Tetragonal ScAu2InSe4 from first principles

ScAu2InSe4 was built from ScCu2InSe4 (I-4; itself made from CuInSe2 by substitution) by replacing Cu by Au.

How was it computed?
PBEsol: plane-wave DFT, gave the structure
HSE06: hybrid DFT, at the PBEsol geometry
MACE-MPA-0: machine-learned potential, relaxed for itself

Computing times, on virtual CPUs of a shared Intel Xeon (Granite Rapids) server
Method | k-points | One run
PBEsol | 5×5×5 | 1.9 min on 1 CPU
r2SCAN | 5×5×5 | 2.4 min on 2 CPUs
HSE06 | 3×3×3 | 4.4 min on 1 CPU
MACE-MPA-0 | n/a | under 1 s on 1 CPU
One run is the wall time to compute the 8-atom cell from scratch, at fixed geometry with those k-points, plus any analysis of its bands, orbitals and charges, which differs between methods.

A machine-learned potential finds that this structure, once disturbed, distorts and gains at least 49 meV per atom. The HSE06 k-mesh misses a band edge, which was reached by a step of 0.09 eV along the PBEsol bands.

What does the calculation predict?
Property | Method and value
Band gap (eV) | PBEsol gives 0.39, HSE06 gives 1.28
Formation energy (eV/atom) | PBEsol gives −0.515, MACE-MPA-0 gives −0.552
Volume per atom (Å³) | PBEsol gives 26.61, MACE-MPA-0 gives 28.07
Harmonic-mean electron mass (m_e) | PBEsol gives 0.147

In PBEsol the gap is nearly direct; the valence edge is mainly Se p and Au d.

What is known of its stability?
At 0 K, PBEsol finds it unstable, with imaginary vibration at the zone centre (down to 26i cm⁻¹).

Where are the atoms?
data_ScAu2InSe4
_symmetry_space_group_name_H-M 'I-4'
_symmetry_Int_Tables_number 82
_cell_length_a 5.916
_cell_length_b 5.916
_cell_length_c 12.161
_cell_angle_alpha 90
_cell_angle_beta 90
_cell_angle_gamma 90
loop_
_atom_site_label
_atom_site_fract_x
_atom_site_fract_y
_atom_site_fract_z
Sc1 0 0 0.5
Au1 0 0 0
Au2 0 0.5 0.25
Se1 0.2481 0.252 0.1241
In1 0.5 0 0.25